Relaxed structures: Cu3Au5

A uniaxial stress strained Cu3Au5 along [110]. Positive strain is tensile. Indices refer to the conventional cell of the ordered crystal (I4/mmm). On the cubic axes of the simpler crystal in which Au and Cu aren't told apart, [110] is of the type <100>. The atoms and the rest of the lattice relaxed, so that the only stress is the imposed one.

Cu3Au5 (I4/mmm), relaxed in r2SCAN (GPAW):
{"group": "I4/mmm", "cell": {"a": 5.713, "c": 7.674}, "sites": [["Au", "2a", 0, 0, 0], ["Au", "8f", 0.25, 0.25, 0.25], ["Cu", "2b", 0, 0, 0.5], ["Cu", "4c", 0, 0.5, 0]]}

Cu3Au5 (I4/mmm), -0.8% uniaxial strain along [110], relaxed in PBEsol (VASP):
{"group": "Fmmm", "cell": {"a": 7.658, "b": 7.886, "c": 7.964}, "sites": [["Au", "4a", 0, 0, 0], ["Au", "8d", 0.25, 0, 0.25], ["Au", "8e", 0.25, 0.25, 0], ["Cu", "4b", 0, 0, 0.5], ["Cu", "8c", 0, 0.25, 0.25]]}

Cu3Au5 (I4/mmm), -1.6% uniaxial strain along [110], relaxed in PBEsol (VASP):
{"group": "Fmmm", "cell": {"a": 7.7, "b": 7.822, "c": 7.978}, "sites": [["Au", "4a", 0, 0, 0], ["Au", "8d", 0.25, 0, 0.25], ["Au", "8e", 0.25, 0.25, 0], ["Cu", "4b", 0, 0, 0.5], ["Cu", "8c", 0, 0.25, 0.25]]}

Cu3Au5 (I4/mmm), -2.4% uniaxial strain along [110], relaxed in PBEsol (VASP) (doubtful):
{"group": "Fmmm", "cell": {"a": 7.743, "b": 7.759, "c": 7.992}, "sites": [["Au", "4a", 0, 0, 0], ["Au", "8d", 0.25, 0, 0.25], ["Au", "8e", 0.25, 0.25, 0], ["Cu", "4b", 0, 0, 0.5], ["Cu", "8c", 0, 0.25, 0.25]]}

Cu3Au5 (I4/mmm), -2.4% uniaxial strain along [110], relaxed in r2SCAN (GPAW):
{"group": "Fmmm", "cell": {"a": 7.78, "b": 7.882, "c": 8.146}, "sites": [["Au", "4a", 0, 0, 0], ["Au", "8d", 0.25, 0, 0.25], ["Au", "8e", 0.25, 0.25, 0], ["Cu", "4b", 0, 0, 0.5], ["Cu", "8c", 0, 0.25, 0.25]]}

Cu3Au5 (I4/mmm), -2.4% uniaxial strain along [110], other dimensions held, relaxed in PBEsol (VASP):
{"group": "Fmmm", "cell": {"a": 7.618, "b": 7.759, "c": 7.949}, "sites": [["Au", "4a", 0, 0, 0], ["Au", "8d", 0.25, 0, 0.25], ["Au", "8e", 0.25, 0.25, 0], ["Cu", "4b", 0, 0, 0.5], ["Cu", "8c", 0, 0.25, 0.25]]}
